Relaxed structures: WN

One point defect at a time was put into WN: N vacancy; W vacancy; O interstitial. The perfect cell has 36 atoms. Its lattice was held, and the atoms relaxed.

A neutral O interstitial in WN (P-6m2), 36-atom cell, relaxed in PBEsol (VASP):
37
Lattice="-4.9315 0 -5.7556 -2.4658 -4.2708 5.7556 -2.4658 4.2708 5.7556" pbc="T T T"
N -3.287 -0.016 -2.897
N -5.766 1.453 -2.888
N -5.665 -1.367 -2.842
W -6.548 0.008 -1.465
W -6.593 2.786 -1.471
W -6.488 -2.747 -1.371
W -4.123 -1.404 -1.439
W -4.101 1.391 -1.4
W -1.711 -0.159 -1.314
N -5.742 1.434 -0.061
N -3.32 0.033 0.01
N -5.785 -1.404 0.114
W -4.126 -1.344 1.411
W -6.564 0.035 1.412
W -1.649 0.057 1.435
W -6.526 2.91 1.419
W -6.588 -2.826 1.506
W -4.066 1.548 1.547
N -8.244 0.013 2.775
N -3.013 -2.367 2.866
N -5.739 -1.435 2.897
N -3.293 0.059 2.866
N -5.78 1.46 2.851
N -3.386 2.645 3.195
W -6.61 -0.01 4.199
W -4.107 -1.396 4.331
W -4.156 1.335 4.458
N -8.24 -0.023 5.503
N -5.772 -1.428 5.693
N -3.294 -2.815 5.769
N -3.238 0 5.778
N -5.791 1.455 5.76
N -3.233 2.885 5.862
W -6.73 -0.038 6.929
W -4.139 -1.389 7.133
W -4.021 1.514 7.185
O -5.855 0.571 8.58
